Relaxed structures from a DFT study of Si on N's site in Ta3N5 (Cmcm)

They can include metastable forms and reference structures, such as a clean host or a free molecule. Learned potentials proposed many of the starting structures, and made any amorphous part.

A periodic cell (N49SiTa30, charge -1), relaxed in r2SCAN:
80
Lattice="0 -10.2616 0 0 0 10.2984 -9.6807 -5.1308 0" pbc="T T T"
Ta -1.982 -6.566 0.533
Ta -7.733 -11.686 0.567
N -0.017 -7.143 0.612
Ta -0.003 -1.256 0.559
Ta -3.842 -11.643 0.727
Ta -5.847 -6.493 0.711
N -5.805 -12.189 0.761
N -3.896 -7.061 0.764
N -7.815 -7.042 0.865
N -1.869 -1.947 0.853
N -8.134 -9.803 1.212
N -3.882 -9.751 1.239
N -0.013 -9.69 1.223
N -1.507 -4.699 1.204
N -5.795 -4.613 1.241
Si -9.661 -10.198 2.2
N -7.721 -12.646 2.568
Ta -3.939 -8.201 2.597
Ta -8.17 -8.093 2.615
Ta -0.025 -8.08 2.581
N -5.811 -7.508 2.587
N -1.965 -7.486 2.565
Ta -5.775 -3.07 2.599
Ta -1.517 -2.977 2.613
N -3.881 -2.368 2.587
N -3.911 -9.752 3.932
N -7.783 -9.736 3.925
N -0.019 -9.671 3.939
N -5.768 -4.618 3.933
N -1.9 -4.615 3.927
N -7.805 -7.003 4.316
N -1.881 -1.886 4.32
N -5.816 -12.208 4.415
N -3.879 -7.079 4.409
Ta -7.761 -11.588 4.487
Ta -3.863 -11.627 4.471
Ta -5.827 -6.488 4.484
Ta -1.944 -6.462 4.505
N -0.008 -7.13 4.555
Ta -0.005 -1.231 4.601
Ta -7.766 -8.888 5.748
Ta -1.921 -3.754 5.745
Ta -3.915 -8.885 5.769
Ta -0.003 -8.798 5.823
Ta -5.776 -3.741 5.769
N -5.845 -8.249 5.88
N -3.836 -3.116 5.88
N -7.708 -13.413 5.952
N -1.977 -8.283 5.954
N -0.004 -3.156 5.966
N -7.715 -10.718 6.371
N -3.869 -10.729 6.377
N -9.659 -5.568 6.422
N -5.814 -5.594 6.376
N -1.982 -5.586 6.376
N -5.751 -12.948 7.742
Ta -7.682 -12.257 7.697
Ta -3.835 -12.228 7.731
N -3.929 -7.82 7.741
N -0.001 -7.734 7.732
Ta -9.665 -7.135 7.719
Ta -5.824 -7.091 7.73
Ta -1.983 -7.126 7.691
N -7.733 -7.819 7.754
N -1.94 -2.698 7.763
N -0.022 -0.435 9.04
N -7.624 -10.713 9.069
N -3.853 -10.737 9.097
N -5.83 -5.599 9.102
N -2.084 -5.579 9.064
N -7.714 -13.394 9.521
N -9.675 -8.265 9.5
N -1.977 -8.266 9.513
Ta -0.009 -8.829 9.646
N -5.851 -8.265 9.619
N -3.832 -3.132 9.626
Ta -7.772 -8.882 9.675
Ta -3.928 -8.907 9.693
Ta -5.771 -3.756 9.695
Ta -1.913 -3.743 9.671

A periodic cell (N49SiTa30, charge +1), relaxed in r2SCAN:
80
Lattice="0 -10.2616 0 0 0 10.2984 -9.6807 -5.1308 0" pbc="T T T"
Ta -1.992 -6.577 0.518
Ta -7.761 -11.658 0.634
Ta -3.86 -11.629 0.645
Ta -0.009 -1.309 0.567
N -0.041 -7.14 0.688
Ta -5.85 -6.476 0.655
N -5.803 -12.187 0.773
N -7.811 -7.059 0.844
N -3.907 -7.062 0.76
N -1.889 -1.993 0.828
N -3.868 -9.762 1.229
N -8.038 -9.728 1.204
N -0.037 -9.734 1.237
N -1.51 -4.672 1.178
N -5.809 -4.624 1.24
Si -9.641 -9.953 2.074
Ta -5.834 -13.348 2.574
N -7.747 -12.66 2.581
Ta -3.89 -8.232 2.596
Ta -0.026 -8.178 2.586
N -5.823 -7.582 2.574
N -1.955 -7.515 2.561
Ta -1.94 -2.994 2.645
N -3.865 -2.447 2.583
Ta -7.778 -8.113 2.658
N -3.866 -9.756 3.934
N -7.734 -9.744 3.947
N -0.011 -9.705 3.94
N -5.819 -4.617 3.936
N -2.052 -4.597 3.916
N -1.887 -1.909 4.345
N -9.667 -12.19 4.434
N -5.792 -12.203 4.387
N -3.885 -7.075 4.399
N -7.782 -7.022 4.383
Ta -3.871 -11.604 4.544
Ta -5.81 -6.459 4.542
Ta -1.947 -6.457 4.493
Ta -7.725 -11.618 4.586
Ta -9.672 -6.392 4.616
Ta -9.678 -13.933 5.792
Ta -7.749 -8.88 5.782
Ta -3.891 -8.862 5.775
Ta -5.784 -3.728 5.768
Ta -1.927 -3.744 5.772
N -7.719 -13.378 5.935
N -5.823 -8.261 5.909
N -1.949 -8.249 5.912
N -3.849 -3.118 5.91
N -0.001 -3.11 5.924
N -7.719 -10.712 6.407
N -3.866 -10.721 6.383
N -5.783 -5.584 6.381
N -1.911 -5.583 6.361
N -9.648 -5.545 6.406
Ta -7.72 -12.257 7.747
Ta -3.862 -12.252 7.734
N -7.741 -7.799 7.732
N -3.899 -7.819 7.728
N -0.004 -7.767 7.736
Ta -9.664 -7.122 7.732
Ta -5.804 -7.109 7.728
Ta -1.954 -7.118 7.688
N -1.933 -2.701 7.744
N -5.779 -12.954 7.754
N -7.673 -10.731 9.085
N -3.855 -10.738 9.09
N -5.848 -5.594 9.097
N -2.075 -5.587 9.052
N -0.031 -0.447 9.071
N -1.97 -8.259 9.522
N -9.669 -8.246 9.501
N -7.736 -13.386 9.562
Ta -7.753 -8.882 9.636
N -5.836 -8.275 9.57
Ta -1.924 -3.739 9.629
N -3.846 -3.145 9.589
Ta -3.915 -8.893 9.686
Ta -0.011 -8.843 9.692
Ta -5.799 -3.742 9.68

A periodic cell (N49SiTa30, charge +3), relaxed in r2SCAN:
80
Lattice="0 -10.2616 0 0 0 10.2984 -9.6807 -5.1308 0" pbc="T T T"
Ta -7.72 -11.717 0.591
Ta -1.964 -6.584 0.593
Ta -3.844 -11.626 0.65
N -0.002 -7.132 0.733
Ta -9.676 -6.46 0.661
Ta -5.834 -6.482 0.662
N -5.795 -12.208 0.798
N -7.764 -7.075 0.838
N -3.884 -7.081 0.792
N -1.913 -1.982 0.825
Si -9.664 -9.175 1.039
N -8.056 -9.798 1.161
N -3.848 -9.774 1.239
N -1.575 -4.676 1.167
N -5.827 -4.632 1.238
N -0.01 -9.749 1.265
N -7.761 -12.656 2.575
Ta -3.877 -8.244 2.601
Ta -0.019 -8.236 2.59
N -5.822 -7.598 2.598
N -1.939 -7.533 2.574
Ta -5.835 -3.104 2.593
N -3.867 -2.484 2.602
Ta -7.752 -8.132 2.661
Ta -1.954 -3.007 2.666
N -3.869 -9.768 3.942
N -7.783 -9.737 3.909
N -5.807 -4.634 3.938
N -1.911 -4.613 3.906
N -0.017 -9.747 3.964
N -5.809 -12.209 4.389
N -3.88 -7.084 4.397
N -0.008 -7.081 4.412
N -7.776 -7.045 4.383
N -1.902 -1.923 4.365
Ta -7.757 -11.617 4.523
Ta -3.885 -11.615 4.549
Ta -5.808 -6.473 4.548
Ta -1.946 -6.479 4.524
Ta -9.676 -6.431 4.615
Ta -7.762 -8.892 5.753
Ta -3.892 -8.87 5.773
Ta -0.003 -8.821 5.788
Ta -1.909 -3.756 5.761
Ta -5.785 -3.734 5.768
N -7.727 -13.389 5.906
N -5.835 -8.277 5.927
N -1.95 -8.266 5.915
N -3.838 -3.132 5.918
N 0 -3.118 5.951
N -7.776 -10.723 6.369
N -3.889 -10.727 6.387
N -9.655 -5.578 6.44
N -5.786 -5.592 6.385
N -1.917 -5.591 6.367
N -5.791 -12.959 7.734
N -9.679 -12.933 7.739
Ta -7.724 -12.268 7.695
Ta -3.894 -12.239 7.717
N -3.882 -7.82 7.736
Ta -9.664 -7.087 7.748
Ta -5.771 -7.105 7.717
Ta -1.946 -7.13 7.702
N -7.757 -7.825 7.779
N -1.914 -2.705 7.78
N -7.552 -10.764 9.053
N -3.836 -10.75 9.101
N -5.841 -5.616 9.101
N -2.122 -5.624 9.064
N -0.012 -0.505 9.141
N -7.745 -13.395 9.55
Ta -7.608 -8.918 9.523
Ta -2.063 -3.767 9.531
N -5.773 -8.283 9.581
N -1.935 -8.261 9.552
N -3.902 -3.157 9.578
Ta -3.86 -8.903 9.698
Ta -0.008 -8.863 9.708
N -9.666 -8.436 9.699
Ta -5.829 -3.77 9.684

A periodic cell (N49SiTa30, atomic moments summing to 0.7 μB), relaxed in r2SCAN:
80
Lattice="0 -10.2616 0 0 0 10.2984 -9.6807 -5.1308 0" pbc="T T T"
Ta -1.979 -6.568 0.527
N -0.044 -7.177 0.637
Ta -0.012 -1.286 0.559
Ta -7.79 -11.643 0.663
Ta -3.862 -11.637 0.67
Ta -5.842 -6.475 0.666
N -5.816 -12.183 0.777
N -3.902 -7.064 0.759
N -7.811 -7.019 0.835
N -1.888 -1.984 0.815
N -3.876 -9.761 1.233
N -8.015 -9.712 1.206
N -0.051 -9.719 1.226
N -1.486 -4.683 1.195
N -5.788 -4.619 1.243
Si -9.597 -10.021 2.157
N -7.733 -12.705 2.584
Ta -3.91 -8.223 2.593
Ta -0.029 -8.153 2.58
Ta -7.876 -8.06 2.635
N -5.828 -7.561 2.584
N -1.961 -7.5 2.566
Ta -5.805 -3.082 2.581
Ta -1.833 -2.985 2.633
N -3.84 -2.435 2.584
N -3.877 -9.757 3.929
N -7.722 -9.732 3.934
N -0.018 -9.697 3.933
N -5.796 -4.619 3.934
N -1.996 -4.607 3.923
N -5.803 -12.204 4.396
N -3.882 -7.078 4.406
N -7.786 -7.007 4.383
N -1.889 -1.908 4.355
Ta -7.744 -11.594 4.537
Ta -3.871 -11.615 4.518
N -0.004 -7.113 4.489
Ta -5.809 -6.469 4.521
Ta -1.944 -6.465 4.498
Ta -0.004 -1.251 4.607
Ta -7.753 -8.878 5.765
Ta -3.899 -8.871 5.774
Ta 0 -8.803 5.802
Ta -1.93 -3.752 5.771
Ta -5.788 -3.73 5.768
N -7.719 -13.389 5.939
N -5.826 -8.255 5.901
N -1.963 -8.266 5.931
N -3.85 -3.12 5.899
N -0.003 -3.136 5.93
N -7.726 -10.717 6.386
N -3.874 -10.728 6.378
N -9.669 -5.556 6.41
N -5.791 -5.584 6.378
N -1.936 -5.588 6.371
N -5.773 -12.95 7.75
Ta -7.71 -12.256 7.737
Ta -3.853 -12.248 7.732
N -7.738 -7.802 7.728
N -3.91 -7.821 7.731
N -0.005 -7.754 7.733
Ta -9.665 -7.13 7.718
Ta -5.812 -7.101 7.726
Ta -1.965 -7.123 7.692
N -1.936 -2.706 7.747
N -7.685 -10.731 9.09
N -3.86 -10.741 9.093
N -5.843 -5.59 9.1
N -2.075 -5.584 9.059
N -0.024 -0.449 9.053
N -7.731 -13.386 9.55
N -9.669 -8.254 9.499
N -1.978 -8.263 9.516
Ta -7.757 -8.885 9.642
N -5.84 -8.269 9.58
N -3.845 -3.141 9.598
Ta -3.919 -8.897 9.688
Ta -0.008 -8.841 9.659
Ta -5.798 -3.735 9.692
Ta -1.917 -3.739 9.652

A periodic cell (N49SiTa30, charge +2, atomic moments summing to 0.7 μB), relaxed in r2SCAN:
80
Lattice="0 -10.2616 0 0 0 10.2984 -9.6807 -5.1308 0" pbc="T T T"
Ta -9.598 -6.402 0.439
Ta -7.716 -11.588 0.613
Ta -1.945 -6.634 0.585
Ta -5.795 -6.472 0.607
N -9.662 -12.233 0.734
N -5.787 -12.18 0.727
Ta -3.824 -11.631 0.655
N -3.886 -7.129 0.754
N -7.743 -7.03 0.772
N -2.011 -4.761 1.1
N -1.788 -1.912 1.111
N -9.576 -14.871 1.203
N -3.891 -9.778 1.22
N -7.768 -9.731 1.222
N -5.754 -4.621 1.228
Ta -9.675 -13.379 2.567
Ta -5.91 -13.365 2.568
N -7.765 -12.607 2.573
Ta -3.907 -8.276 2.577
Ta -7.754 -8.175 2.571
N -5.825 -7.579 2.578
N -1.935 -7.599 2.569
Ta -2.639 -3.768 2.59
N -4.049 -2.364 2.567
Si -0.759 -2.417 2.56
N -9.604 -14.882 3.94
N -3.857 -9.794 3.923
N -7.768 -9.73 3.932
N -5.75 -4.623 3.925
N -1.804 -2.016 4.05
N -2.246 -4.814 4.087
N -9.661 -12.236 4.405
N -5.791 -12.18 4.417
N -3.888 -7.167 4.408
N -7.747 -7.022 4.382
Ta -7.721 -11.587 4.531
Ta -3.849 -11.64 4.496
Ta -5.796 -6.481 4.528
Ta -1.939 -6.664 4.595
Ta -9.6 -6.413 4.695
Ta -9.614 -13.947 5.778
Ta -7.735 -8.888 5.774
Ta -3.896 -8.903 5.773
Ta -1.891 -3.837 5.831
Ta -5.745 -3.738 5.773
N -7.683 -13.391 5.919
N -5.816 -8.286 5.919
N -1.924 -8.315 5.919
N -3.795 -3.126 5.87
N -0.004 -3.134 5.913
N -3.8 -10.761 6.358
N -7.731 -10.718 6.383
N -1.795 -5.659 6.415
N -5.756 -5.593 6.367
N -9.679 -5.549 6.442
N -9.631 -12.953 7.722
N -5.732 -12.943 7.733
Ta -7.679 -12.258 7.723
Ta -3.804 -12.253 7.722
N -7.74 -7.783 7.722
N -3.871 -7.841 7.719
Ta -1.913 -7.192 7.726
Ta -9.652 -7.147 7.723
Ta -5.787 -7.124 7.723
N -1.913 -2.768 7.713
N -1.927 -5.654 9.023
N -0.013 -0.407 8.996
N -3.78 -10.752 9.087
N -7.73 -10.713 9.06
N -5.772 -5.585 9.077
N -7.686 -13.386 9.532
N -5.815 -8.279 9.532
N -1.927 -8.301 9.535
N -0.006 -3.129 9.531
Ta -1.902 -3.848 9.6
N -3.785 -3.126 9.602
Ta -9.624 -13.931 9.672
Ta -7.738 -8.884 9.681
Ta -3.894 -8.899 9.674
Ta -5.753 -3.721 9.67

A periodic cell (N49SiTa30, charge +5), relaxed in r2SCAN:
80
Lattice="0 -10.2616 0 0 0 10.2984 -9.6807 -5.1308 0" pbc="T T T"
Ta -7.719 -11.717 0.585
Ta -3.855 -11.61 0.622
Ta -1.964 -6.586 0.589
Ta -5.825 -6.471 0.63
Ta -9.676 -6.413 0.615
N -0.002 -7.16 0.739
N -5.808 -12.208 0.797
N -3.874 -7.081 0.791
N -7.753 -7.078 0.867
N -1.927 -1.958 0.865
Si -9.679 -9.121 1.097
N -8.104 -9.794 1.194
N -3.842 -9.77 1.228
N -1.567 -4.667 1.187
N -5.833 -4.633 1.23
N -9.676 -14.892 1.277
N -7.769 -12.646 2.59
Ta -3.816 -8.267 2.593
Ta -7.555 -8.228 2.633
Ta -0.009 -8.233 2.608
N -5.746 -7.633 2.591
N -1.922 -7.519 2.586
Ta -5.878 -3.132 2.595
Ta -2.125 -3.089 2.636
N -3.937 -2.514 2.597
N -7.675 -9.773 3.924
N -3.857 -9.77 3.944
N -5.821 -4.638 3.945
N -1.988 -4.641 3.92
N 0 -9.746 3.979
N -7.842 -7.049 4.213
N -1.839 -1.913 4.212
N -5.793 -12.208 4.397
N -3.894 -7.081 4.4
N -0.006 -7.1 4.432
Ta -7.735 -11.638 4.533
Ta -1.952 -6.501 4.535
Ta -3.884 -11.607 4.556
Ta -5.803 -6.47 4.558
Ta -9.68 -6.394 4.708
Ta -7.771 -8.914 5.752
Ta -3.904 -8.86 5.773
Ta -0.003 -8.786 5.805
Ta -1.908 -3.781 5.753
Ta -5.779 -3.732 5.778
N -7.717 -13.384 5.914
N -5.861 -8.253 5.91
N -1.961 -8.258 5.924
N -9.679 -8.24 5.943
N -3.816 -3.121 5.899
N -7.805 -10.721 6.384
N -3.873 -10.726 6.378
N -5.811 -5.595 6.38
N -1.895 -5.589 6.382
N -9.675 -5.569 6.467
N -9.677 -12.944 7.744
N -5.781 -12.949 7.727
Ta -7.709 -12.255 7.702
Ta -3.881 -12.235 7.711
N -3.894 -7.817 7.73
Ta -5.785 -7.106 7.718
Ta -1.958 -7.125 7.706
N -7.766 -7.85 7.785
Ta -9.673 -7.118 7.767
N -1.909 -2.717 7.785
N -7.55 -10.747 9.075
N -3.833 -10.743 9.089
N -5.846 -5.609 9.09
N -2.128 -5.614 9.076
N -0.001 -0.5 9.132
N -7.744 -13.374 9.55
Ta -7.622 -8.9 9.536
N -1.937 -8.245 9.549
Ta -2.062 -3.765 9.537
N -5.779 -8.278 9.581
N -3.901 -3.149 9.576
Ta -3.865 -8.893 9.689
Ta -0.005 -8.826 9.69
N -9.676 -8.411 9.726
Ta -5.823 -3.76 9.688

A periodic cell (N49SiTa30, charge +4, atomic moments summing to 0.6 μB), relaxed in r2SCAN:
80
Lattice="0 -10.2616 0 0 0 10.2984 -9.6807 -5.1308 0" pbc="T T T"
Ta -7.723 -11.715 0.586
Ta -3.854 -11.614 0.63
Ta -1.964 -6.581 0.589
Ta -5.826 -6.472 0.637
Ta -9.675 -6.442 0.639
N -0.004 -7.144 0.734
N -5.804 -12.207 0.797
N -3.88 -7.081 0.788
N -1.925 -1.968 0.845
N -7.753 -7.08 0.851
Si -9.674 -9.14 1.07
N -8.086 -9.792 1.181
N -3.845 -9.771 1.233
N -1.572 -4.666 1.181
N -5.831 -4.632 1.234
N -0.004 -9.759 1.272
N -7.766 -12.652 2.583
Ta -3.84 -8.258 2.598
Ta -7.63 -8.18 2.647
Ta -0.015 -8.238 2.598
N -5.778 -7.62 2.595
N -1.93 -7.523 2.579
Ta -5.859 -3.119 2.592
N -3.904 -2.505 2.599
Ta -2.051 -3.043 2.65
N -7.717 -9.757 3.918
N -3.859 -9.767 3.943
N -5.815 -4.636 3.94
N -1.958 -4.628 3.913
N -0.01 -9.749 3.969
N -7.801 -7.046 4.3
N -1.878 -1.917 4.294
N -5.801 -12.211 4.393
N -3.886 -7.084 4.4
N -0.006 -7.093 4.423
Ta -7.744 -11.631 4.527
Ta -1.949 -6.49 4.528
Ta -3.884 -11.609 4.559
Ta -5.804 -6.467 4.557
Ta -9.677 -6.415 4.665
Ta -7.764 -8.908 5.753
Ta -3.896 -8.864 5.772
Ta -0.004 -8.804 5.792
Ta -1.907 -3.768 5.756
Ta -5.781 -3.73 5.773
N -7.724 -13.385 5.911
N -5.846 -8.268 5.922
N -1.954 -8.262 5.922
N -9.678 -8.245 5.943
N -3.828 -3.126 5.91
N -7.793 -10.723 6.379
N -3.879 -10.726 6.384
N -9.665 -5.58 6.448
N -5.799 -5.592 6.383
N -1.903 -5.589 6.376
N -5.788 -12.957 7.731
N -9.679 -12.944 7.745
Ta -7.72 -12.264 7.699
Ta -3.888 -12.237 7.715
N -3.888 -7.818 7.733
Ta -5.777 -7.106 7.714
Ta -1.952 -7.129 7.703
N -7.761 -7.839 7.782
Ta -9.668 -7.108 7.764
N -1.914 -2.71 7.781
N -7.553 -10.756 9.065
N -3.838 -10.745 9.094
N -5.843 -5.61 9.094
N -2.123 -5.619 9.069
N -0.004 -0.503 9.136
Ta -7.615 -8.909 9.528
Ta -2.062 -3.767 9.532
N -7.746 -13.383 9.553
N -5.777 -8.281 9.577
N -1.937 -8.253 9.551
N -3.902 -3.151 9.577
Ta -3.863 -8.893 9.693
Ta -0.009 -8.844 9.7
N -9.673 -8.422 9.71
Ta -5.828 -3.761 9.684

A periodic cell (N49SiTa30, charge +7), relaxed in r2SCAN:
80
Lattice="0 -10.2616 0 0 0 10.2984 -9.6807 -5.1308 0" pbc="T T T"
Ta -0.239 -1.385 0.348
Ta -7.744 -11.665 0.628
Ta -3.936 -11.657 0.584
Ta -5.722 -6.584 0.627
Ta -1.923 -6.497 0.625
N 0 -7.135 0.737
N -5.825 -12.379 0.787
N -3.881 -7.009 0.787
N -1.969 -1.921 0.947
N -9.446 -14.872 1.087
N -7.797 -9.756 1.139
N -3.897 -9.801 1.205
N -1.842 -4.649 1.171
N -6.541 -4.809 1.429
N -8.266 -6.956 1.486
Si -8.131 -5.299 2.033
Ta -0.011 -8.192 2.545
N -5.737 -7.739 2.543
N -7.788 -12.571 2.575
Ta -7.486 -8.469 2.631
Ta -3.812 -8.365 2.61
N -1.931 -7.589 2.56
Ta -2.214 -3.251 2.59
N -3.991 -2.68 2.595
Ta -5.932 -3.18 2.654
N -9.071 -4.852 3.513
N -1.949 -4.719 3.94
N -7.813 -9.86 3.98
N -3.868 -9.837 3.95
N -5.793 -4.716 3.974
N -1.81 -1.94 4.099
N -7.758 -7.196 4.284
N -5.805 -12.265 4.392
N -0.024 -7.293 4.427
N -3.894 -7.163 4.397
Ta -1.975 -6.573 4.543
Ta -7.748 -11.695 4.574
Ta -3.845 -11.683 4.553
Ta -5.805 -6.566 4.618
Ta -9.619 -6.477 4.594
Ta -7.763 -8.935 5.795
Ta -3.911 -8.938 5.791
Ta -5.765 -3.797 5.778
Ta -1.91 -3.844 5.759
Ta -9.671 -13.894 5.924
N -7.701 -13.444 5.938
N -1.978 -8.332 5.946
N -3.823 -3.179 5.884
N -0.007 -3.102 5.862
N -5.842 -8.316 5.957
N -0.057 -0.436 6.263
N -7.767 -10.77 6.396
N -3.826 -10.805 6.365
N -1.933 -5.652 6.378
N -5.843 -5.645 6.417
Ta -7.682 -12.29 7.704
N -7.782 -7.824 7.731
N -0.011 -7.826 7.686
Ta -2.049 -7.165 7.724
N -1.915 -2.743 7.725
Ta -3.812 -2.042 7.714
Ta -0.023 -1.993 7.659
N -5.767 -13.039 7.77
N -3.953 -7.861 7.775
Ta -5.856 -7.115 7.755
N -0.189 -0.418 8.941
N -7.705 -10.766 9.031
N -1.965 -5.64 9.05
N -3.936 -10.767 9.078
N -5.734 -5.605 9.188
N -7.767 -13.363 9.51
Ta -7.794 -8.994 9.582
Ta -0.035 -8.809 9.583
N -1.985 -8.294 9.552
Ta -1.965 -3.829 9.624
Ta -5.85 -3.709 9.605
N -3.861 -3.176 9.59
N -0.003 -3.074 9.566
Ta -3.914 -8.914 9.68
N -5.924 -8.215 9.709

A periodic cell (N49SiTa30, charge +6, atomic moments summing to 0.6 μB), relaxed in r2SCAN:
80
Lattice="0 -10.2616 0 0 0 10.2984 -9.6807 -5.1308 0" pbc="T T T"
Ta -7.7 -11.729 0.583
Ta -3.847 -11.611 0.625
Ta -1.974 -6.601 0.592
Ta -5.827 -6.476 0.632
Ta -9.678 -6.378 0.574
N 0 -7.141 0.733
N -5.792 -12.201 0.811
N -3.89 -7.074 0.8
N -7.79 -7.097 0.901
N -1.887 -1.967 0.907
Si 0 -4.1 0.988
N -8.108 -9.797 1.204
N -3.835 -9.772 1.228
N -1.572 -4.665 1.199
N -5.854 -4.638 1.228
N -9.676 -14.875 1.262
N -7.77 -12.644 2.589
Ta -3.8 -8.283 2.601
Ta -7.515 -8.238 2.642
Ta -0.006 -8.228 2.604
N -5.731 -7.661 2.594
N -1.92 -7.509 2.584
Ta -5.894 -3.15 2.601
Ta -2.166 -3.1 2.646
N -3.951 -2.536 2.601
N -7.669 -9.777 3.93
N -1.983 -4.644 3.928
N -9.676 -14.868 3.972
N -3.843 -9.771 3.952
N -5.83 -4.643 3.952
N -7.85 -7.05 4.194
N -1.835 -1.913 4.196
N -5.79 -12.212 4.399
N -3.895 -7.079 4.4
N -0.006 -7.1 4.434
Ta -7.733 -11.64 4.535
Ta -1.954 -6.503 4.536
Ta -3.886 -11.608 4.566
Ta -5.801 -6.473 4.568
Ta -0.001 -1.247 4.704
Ta -7.772 -8.915 5.752
Ta -3.905 -8.857 5.779
Ta -0.002 -8.774 5.799
Ta -1.906 -3.783 5.755
Ta -5.777 -3.728 5.782
N -7.715 -13.379 5.921
N -1.963 -8.255 5.929
N -9.679 -8.232 5.935
N -5.865 -8.249 5.913
N -3.813 -3.116 5.903
N -7.808 -10.718 6.387
N -3.89 -10.723 6.382
N -5.803 -5.593 6.383
N -1.894 -5.586 6.388
N -9.679 -5.562 6.462
N -9.677 -12.936 7.745
N -5.778 -12.949 7.732
Ta -7.704 -12.248 7.699
Ta -3.885 -12.229 7.707
N -3.897 -7.818 7.734
Ta -9.675 -7.108 7.74
Ta -5.784 -7.101 7.714
Ta -1.965 -7.119 7.704
N -7.77 -7.845 7.786
N -1.906 -2.715 7.787
N -7.535 -10.743 9.085
N -3.81 -10.746 9.097
N -5.856 -5.613 9.098
N -2.145 -5.612 9.087
N 0 -0.48 9.109
Ta -7.609 -8.892 9.518
Ta -2.079 -3.764 9.518
N -7.737 -13.365 9.556
N -5.779 -8.274 9.588
N -1.943 -8.235 9.556
N -3.903 -3.142 9.59
Ta -3.865 -8.895 9.689
Ta -0.003 -8.802 9.675
N -9.679 -8.416 9.725
Ta -5.822 -3.764 9.686

A periodic cell (N49SiTa30, charge -1), relaxed in r2SCAN:
80
Lattice="0 -10.2616 0 0 0 10.2984 -9.6807 -5.1308 0" pbc="T T T"
Ta 0 -1.506 0.452
Ta -7.681 -11.647 0.571
Ta -3.85 -11.641 0.609
Ta -5.824 -6.512 0.62
Ta -1.986 -6.519 0.572
N -5.779 -12.258 0.727
N -7.727 -7.183 0.723
N -3.897 -7.129 0.716
N -1.955 -2.06 0.72
N -9.677 -12.124 0.769
N -7.628 -9.811 1.186
N -3.847 -9.786 1.225
N -5.826 -4.655 1.224
N -2.061 -4.682 1.189
Si -9.675 -15.179 2.017
Ta -7.758 -8.314 2.539
Ta -1.951 -3.185 2.543
N -7.676 -12.52 2.605
Ta -3.895 -8.214 2.575
Ta -0.009 -7.75 2.621
N -5.78 -7.534 2.558
N -2.001 -7.391 2.598
Ta -5.802 -3.084 2.576
N -0.005 -2.856 2.611
N -3.899 -2.4 2.565
N -9.675 -14.761 3.796
N -7.583 -9.768 3.947
N -3.86 -9.758 3.913
N -5.812 -4.629 3.913
N -2.092 -4.639 3.947
N -7.75 -7.063 4.301
N -1.927 -1.94 4.313
N -5.771 -12.239 4.419
N -3.904 -7.105 4.415
Ta -9.676 -6.499 4.405
N -9.679 -12.047 4.497
Ta -3.847 -11.61 4.509
Ta -5.823 -6.479 4.515
Ta -7.677 -11.593 4.581
Ta -1.994 -6.461 4.59
Ta -9.675 -14.002 5.752
Ta -7.749 -8.877 5.769
Ta -3.881 -8.883 5.77
N -9.673 -8.245 5.804
Ta -5.793 -3.751 5.769
Ta -1.924 -3.741 5.773
N -7.733 -13.406 5.887
N -5.81 -8.277 5.902
N -1.935 -8.275 5.889
N -3.86 -3.145 5.903
N -9.677 -5.61 6.233
N -7.761 -10.711 6.414
N -3.871 -10.737 6.362
N -5.804 -5.608 6.362
N -1.911 -5.58 6.416
N -9.672 -13.015 7.691
N -5.82 -12.981 7.718
Ta -7.765 -12.32 7.734
Ta -3.865 -12.283 7.71
N -7.734 -7.809 7.697
N -3.848 -7.846 7.718
Ta -5.784 -7.154 7.715
Ta -1.885 -7.191 7.734
Ta -9.663 -7.107 7.719
N -1.932 -2.679 7.694
N -7.713 -10.774 9.043
N -9.663 -5.606 8.968
N -1.952 -5.646 9.046
N -3.877 -10.759 9.061
N -5.8 -5.63 9.062
N -9.677 -8.414 9.444
N -5.791 -8.315 9.494
N -3.88 -3.183 9.491
N -7.758 -13.453 9.569
Ta -7.719 -8.916 9.648
N -1.91 -8.327 9.565
Ta -3.857 -8.912 9.676
Ta -5.817 -3.785 9.67
Ta -1.96 -3.788 9.653
Ta -9.677 -14.13 9.932
